BiScAl2O6 (P21/c)

This crystal was built from LuScAl2O6 (P21/c; itself made from LaLuO3 by substitution) by replacing Lu by Bi.

Method
PBEsol: plane-wave DFT, gave the structure
PBE0+D3(BJ): hybrid DFT, at the PBEsol geometry

Computing times, on virtual CPUs of a shared Intel Xeon (Granite Rapids) server
Method | k-points | One run
PBEsol | 5×4×3 | 1.8 min on 1 CPU
r2SCAN+D3(BJ) | 5×4×3 | 3.6 min on 2 CPUs
PBE0+D3(BJ) | 3×2×2 | 2.1 min on 2 CPUs
One run is the wall time to compute the 20-atom cell from scratch, at fixed geometry with those k-points, plus any analysis of its bands, orbitals and charges, which differs between methods.

A machine-learned potential finds that this structure, once disturbed, distorts and gains at least 126 meV per atom. The PBE0+D3(BJ) k-mesh misses a band edge, which was reached by a step of 0.60 eV along the PBEsol bands. Spin-orbit coupling is left out of the properties listed below, though the crystal holds Bi.

Structure
The crystal is monoclinic (P21/c). Its primitive cell in extended XYZ format, in Å:
20
Lattice="5.1994 0 -0.1155 0 5.2357 0 -5.374 0 8.8367" pbc="T T T"
O -1.948 3.276 7.991
O -0.741 0.855 7.874
O 1.773 1.96 0.731
O -2.121 3.472 5.265
O 0.739 4.578 3.572
O -0.914 0.658 5.149
O 0.677 3.614 6.691
O 0.566 4.381 0.847
O 1.946 1.763 3.456
O 3.364 4.239 2.273
O -3.539 0.996 6.449
O -0.852 1.621 2.03
Al -0.22 5.136 2.211
Al -2.907 2.718 6.63
Al 0.045 0.1 6.51
Al 2.732 2.518 2.092
Sc -2.687 0 4.418
Sc 0 2.618 0
Bi 2.6 0 -0.058
Bi -0.087 2.618 4.361

Properties
Band gap (eV): PBEsol gives 1.81, PBE0+D3(BJ) gives 3.68
Formation energy (eV/atom): PBEsol gives −2.534
Volume per atom (Å³): PBEsol gives 11.87

In PBEsol the gap is direct; the valence edge is mainly O p.

Stability
At 0 K, PBEsol finds it unstable, with imaginary vibration at the zone centre (down to 98i cm⁻¹).